NaNiTiO4 (Imma)

The starting structure is that of LiCrTiO4 (Imma), with Cr replaced by Ni, and Li replaced by Na.

Method
VASP relaxed the atoms and the lattice in PBE+U, with PBE PAW potentials (O, Na_pv, Ti_pv, Ni_pv), a 520 eV cutoff, Gaussian smearing of 0.05 eV, U = 6.2 eV on Ni d and 5×5×5 k-points along the computed cell's own vectors. r2SCAN was run once at that geometry, with no U, from the same starting spins. The spins are collinear and spin–orbit coupling is left out, so no moment has an orbital part. An atom's moment is the part within a sphere round it, so the atoms' moments needn't add up to the cell's. In a test, such moments on V to Ni lay typically 0.2 to 0.4 μB from measured ordered moments. In a test, a search of spin orders like the one below ended with antiparallel spins for three in four known antiferromagnets, and with parallel ones for seven in eight ferromagnets.

Computing times, on virtual CPUs of a shared Intel Xeon server
Method | k-points | Work | Runs | Total CPU time
PBE+U (VASP) | 5×5×5 | 1 cell of 14 atoms, relaxed | 10 | 8.5 h
r2SCAN (VASP) | 5×5×5 | 1 cell of 14 atoms, fixed geometry | 1 | 27 min
A total includes any relaxation, mostly from another method's geometry, and further runs for band edges, spin states, other properties or references, whose cells and meshes can differ.

The PBE+U formation energy is against the pure elements, each relaxed by the same method but with no U on Ni. It includes the fitted corrections of Wang et al. (2021) that the Materials Project uses: −0.687 eV for each O and −2.541 eV for each Ni. In a test on known compounds, such values lay typically 0.05 eV per atom from measured enthalpies, and over 0.18 in one case of ten. It doesn't show whether the crystal is stable against other compounds.

Structure
The crystal is orthorhombic, Imma (No. 74), with a = 5.952 Å, b = 6.053 Å, c = 9.129 Å. These and the sites are of the conventional cell, and the computed one has 14 atoms.

Element | Site | Position | Spin moment in PBE+U (μB) | Spin moment in r2SCAN (μB)
O | 8h | 0, 0.0397, 0.7455 | 0.01 | 0.06
O | 8i | 0.2068, 1/4, 0.5270 | −0.20 | −0.06
Na | 4e | 0, 1/4, 0.1182 | 0.00 | 0.00
Ti | 4d | 1/4, 1/4, 3/4 | 0.03 | 0.01
Ni | 4b | 0, 0, 1/2 | 1.42 | 0.99

Results
Net spin moment of the 14-atom cell: PBE+U gives 2.00 μB, r2SCAN gives 2.00 μB
Formation energy: PBE+U gives −2.234 eV/atom
Volume: PBE+U gives 11.75 Å³ per atom

In PBE+U the state given has parallel spins, and a gap at the computed k-points. Its spins started with sizes of 0.6 μB on Ti and 3 μB on Ni. The crystal was first relaxed from a start with parallel spins, and two other patterns of signs were then tried at that geometry. The first state is the one given. The nearest other had antiparallel spins that cancel, and lay 13 meV per atom of Ni above it. An order that wasn't tried may lie lower. The relaxation kept the symmetry of the atoms and their starting spins. Any distortions of under 0.02 Å were then averaged out.